Magnetic moments of Na2Mn3O4 (C2/c)

The starting structure is that of K2Zn3O4 (C2/c), with Zn replaced by Mn, and K replaced by Na.

Method
VASP relaxed the atoms and the lattice in PBE+U, with PBE PAW potentials (O, Na_pv, Mn_pv), a 520 eV cutoff, Gaussian smearing of 0.05 eV, U = 3.9 eV on Mn d and 4×4×4 k-points along the computed cell's own vectors. r2SCAN was run once at that geometry, with no U, from the same starting spins. The spins are collinear and spin–orbit coupling is left out, so no moment has an orbital part. An atom's moment is the part within a sphere round it, so the atoms' moments needn't add up to the cell's. In a test, such moments on V to Ni lay typically 0.2 to 0.4 μB from measured ordered moments. In a test, a search of spin orders like the one below ended with antiparallel spins for three in four known antiferromagnets, and with parallel ones for seven in eight ferromagnets.

Computing times, on virtual CPUs of a shared Intel Xeon server
Method | k-points | Work | Runs | Total CPU time
PBE+U (VASP) | 4×4×4 | 1 cell of 18 atoms, relaxed | 9 | 3.3 h
r2SCAN (VASP) | 4×4×4 | 1 cell of 18 atoms, fixed geometry | 1 | 55 min
A total includes any relaxation, mostly from another method's geometry, and further runs for band edges, spin states, other properties or references, whose cells and meshes can differ.

The atoms moved far, or the cell changed much in shape, as it relaxed. So its bonds may not be those of the starting structure. The PBE+U formation energy is against the pure elements, each relaxed by the same method but with no U on Mn. It includes the fitted corrections of Wang et al. (2021) that the Materials Project uses: −0.687 eV for each O and −1.668 eV for each Mn. In a test on known compounds, such values lay typically 0.05 eV per atom from measured enthalpies, and over 0.18 in one case of ten. It doesn't show whether the crystal is stable against other compounds.

Structure
The crystal is monoclinic (C2/c). Its 18-atom cell in POSCAR format:
Na2Mn3O4
1.0
7.6364 -2.9105 -0.2894
7.6364 2.9105 -0.2894
-1.5328 0 5.6571
O Na Mn
8 4 6
Direct
0.7779 0.3346 0.0698
0.6654 0.2221 0.4302
0.2221 0.6654 0.9302
0.3346 0.7779 0.5698
0.5147 0.1013 0.7518
0.8987 0.4853 0.7482
0.4853 0.8987 0.2482
0.1013 0.5147 0.2518
0.0076 0.1793 0.4456
0.8207 0.9924 0.0544
0.9924 0.8207 0.5544
0.1793 0.0076 0.9456
0.5405 0.4595 0.75
0.4595 0.5405 0.25
0.2042 0.4159 0.9102
0.5841 0.7958 0.5898
0.7958 0.5841 0.0898
0.4159 0.2042 0.4102

Spin moments in μB, in the same order of atoms:
PBE+U: −0.03 −0.03 0.03 0.03 0.03 0.03 −0.03 −0.03 0.00 0.00 0.00 0.00 4.53 −4.53 4.50 4.50 −4.50 −4.50
r2SCAN: −0.05 −0.05 0.05 0.05 0.06 0.06 −0.06 −0.06 0.00 0.00 0.00 0.00 4.40 −4.40 4.35 4.35 −4.35 −4.35

Results
Property | Method and value
Net spin moment of the 18-atom cell | PBE+U gives 0.00 μB, r2SCAN gives 0.00 μB
Formation energy | PBE+U gives −1.809 eV/atom
Volume | PBE+U gives 13.83 Å³ per atom

In PBE+U the state given has antiparallel spins that cancel, and a gap at the computed k-points. Its spins started with sizes of 5 μB on Mn. The crystal was first relaxed from a start with parallel spins, and two other patterns of signs were then tried at that geometry. The lower lay 92 meV per atom of Mn below the first state, so it was relaxed in its turn and is the one given. The first had parallel spins, with a net moment of 30.00 μB for this cell. An order that wasn't tried may lie lower. The relaxation kept the symmetry of the atoms and their starting spins. Any distortions of under 0.02 Å were then averaged out.